Relaxed structures: Na2Hf3Cl8

Biaxial strain was applied to Na2Hf3Cl8 in the (11-20) plane. Positive strain is tensile. The atoms and the rest of the lattice relaxed, so that the only stress is the imposed one.

Na2Hf3Cl8 (R3m), +1.5% biaxial strain in the (11-20) plane, relaxed in r2SCAN (VASP):
{"group": "Cm", "cell": {"a": 12.397, "b": 6.992, "c": 8.137, "beta": 120.52}, "sites": [["Cl", "2a", 0.0759, 0.5, 0.7297], ["Cl", "2a", 0.0967, 0, 0.7883], ["Cl", "2a", 0.3967, 0, 0.1852], ["Cl", "2a", 0.4117, 0.5, 0.2385], ["Cl", "4b", 0.1633, 0.248, 0.2369], ["Cl", "4b", 0.3466, 0.2499, 0.7924], ["Hf", "2a", 0.0284, 0.5, 0.9977], ["Hf", "4b", 0.2346, 0.2912, 0.9973], ["Na", "2a", 0.1714, 0, 0.5177], ["Na", "2a", 0.341, 0.5, 0.5212]]}

Na2Hf3Cl8 (R3m), +1.5% biaxial strain in the (11-20) plane, relaxed in PBEsol (VASP):
{"group": "Cm", "cell": {"a": 12.284, "b": 6.925, "c": 8.103, "beta": 120.35}, "sites": [["Cl", "2a", 0.0782, 0.5, 0.7367], ["Cl", "2a", 0.0967, 0, 0.7907], ["Cl", "2a", 0.3969, 0, 0.1848], ["Cl", "2a", 0.4108, 0.5, 0.2338], ["Cl", "4b", 0.1617, 0.2471, 0.2326], ["Cl", "4b", 0.3477, 0.2507, 0.7953], ["Hf", "2a", 0.0266, 0.5, 0.9978], ["Hf", "4b", 0.2356, 0.2882, 0.9974], ["Na", "2a", 0.1714, 0, 0.5191], ["Na", "2a", 0.34, 0.5, 0.5181]]}

Na2Hf3Cl8 (R3m), +3% biaxial strain in the (11-20) plane, relaxed in r2SCAN (VASP):
{"group": "Cm", "cell": {"a": 12.58, "b": 6.942, "c": 8.258, "beta": 120.52}, "sites": [["Cl", "2a", 0.0766, 0.5, 0.7337], ["Cl", "2a", 0.0972, 0, 0.7872], ["Cl", "2a", 0.3968, 0, 0.1817], ["Cl", "2a", 0.4093, 0.5, 0.2372], ["Cl", "4b", 0.1634, 0.2473, 0.2341], ["Cl", "4b", 0.3466, 0.2496, 0.795], ["Hf", "2a", 0.0296, 0.5, 0.9979], ["Hf", "4b", 0.2342, 0.2904, 0.9973], ["Na", "2a", 0.1701, 0, 0.5169], ["Na", "2a", 0.3425, 0.5, 0.5243]]}

Na2Hf3Cl8 (R3m), +3% biaxial strain in the (11-20) plane, relaxed in PBEsol (VASP):
{"group": "Cm", "cell": {"a": 12.466, "b": 6.869, "c": 8.223, "beta": 120.35}, "sites": [["Cl", "2a", 0.0789, 0.5, 0.7408], ["Cl", "2a", 0.0969, 0, 0.7891], ["Cl", "2a", 0.3975, 0, 0.1813], ["Cl", "2a", 0.4084, 0.5, 0.2322], ["Cl", "4b", 0.1621, 0.2463, 0.2299], ["Cl", "4b", 0.3477, 0.2504, 0.7983], ["Hf", "2a", 0.0278, 0.5, 0.9981], ["Hf", "4b", 0.2351, 0.2871, 0.9973], ["Na", "2a", 0.1701, 0, 0.5189], ["Na", "2a", 0.3413, 0.5, 0.5203]]}

Na2Hf3Cl8 (R3m), +4.5% biaxial strain in the (11-20) plane, relaxed in r2SCAN (VASP):
{"group": "Cm", "cell": {"a": 12.764, "b": 6.897, "c": 8.378, "beta": 120.52}, "sites": [["Cl", "2a", 0.0774, 0.5, 0.7374], ["Cl", "2a", 0.0977, 0, 0.7864], ["Cl", "2a", 0.3966, 0, 0.178], ["Cl", "2a", 0.4068, 0.5, 0.2355], ["Cl", "4b", 0.1633, 0.2467, 0.231], ["Cl", "4b", 0.3468, 0.2494, 0.7975], ["Hf", "2a", 0.0307, 0.5, 0.998], ["Hf", "4b", 0.2336, 0.2898, 0.9972], ["Na", "2a", 0.1696, 0, 0.5186], ["Na", "2a", 0.3443, 0.5, 0.5263]]}

Na2Hf3Cl8 (R3m), +4.5% biaxial strain in the (11-20) plane, relaxed in PBEsol (VASP):
{"group": "Cm", "cell": {"a": 12.648, "b": 6.82, "c": 8.343, "beta": 120.35}, "sites": [["Cl", "2a", 0.0796, 0.5, 0.7447], ["Cl", "2a", 0.0973, 0, 0.7877], ["Cl", "2a", 0.3978, 0, 0.1777], ["Cl", "2a", 0.4058, 0.5, 0.2303], ["Cl", "4b", 0.1623, 0.2457, 0.2269], ["Cl", "4b", 0.3478, 0.2501, 0.8011], ["Hf", "2a", 0.0288, 0.5, 0.9982], ["Hf", "4b", 0.2345, 0.2862, 0.9973], ["Na", "2a", 0.1694, 0, 0.5194], ["Na", "2a", 0.3428, 0.5, 0.523]]}

Na2Hf3Cl8 (R3m), +4.5% biaxial strain in the (11-20) plane, other dimensions held, relaxed in r2SCAN (VASP):
{"group": "Cm", "cell": {"a": 12.764, "b": 7.052, "c": 8.378, "beta": 120.52}, "sites": [["Cl", "2a", 0.0784, 0.5, 0.738], ["Cl", "2a", 0.0998, 0, 0.7903], ["Cl", "2a", 0.3936, 0, 0.1739], ["Cl", "2a", 0.406, 0.5, 0.2334], ["Cl", "4b", 0.1627, 0.2498, 0.2298], ["Cl", "4b", 0.3471, 0.2477, 0.7972], ["Hf", "2a", 0.0309, 0.5, 0.9974], ["Hf", "4b", 0.2334, 0.2927, 0.997], ["Na", "2a", 0.1707, 0, 0.5193], ["Na", "2a", 0.3448, 0.5, 0.5313]]}

Na2Hf3Cl8 (R3m), +4.5% biaxial strain in the (11-20) plane, other dimensions held, relaxed in PBEsol (VASP):
{"group": "Cm", "cell": {"a": 12.648, "b": 6.988, "c": 8.343, "beta": 120.35}, "sites": [["Cl", "2a", 0.0806, 0.5, 0.7455], ["Cl", "2a", 0.1002, 0, 0.7927], ["Cl", "2a", 0.3937, 0, 0.1724], ["Cl", "2a", 0.4047, 0.5, 0.2284], ["Cl", "4b", 0.1614, 0.2494, 0.2256], ["Cl", "4b", 0.3481, 0.2484, 0.801], ["Hf", "2a", 0.0286, 0.5, 0.9975], ["Hf", "4b", 0.2342, 0.2896, 0.997], ["Na", "2a", 0.1714, 0, 0.5202], ["Na", "2a", 0.344, 0.5, 0.5279]]}
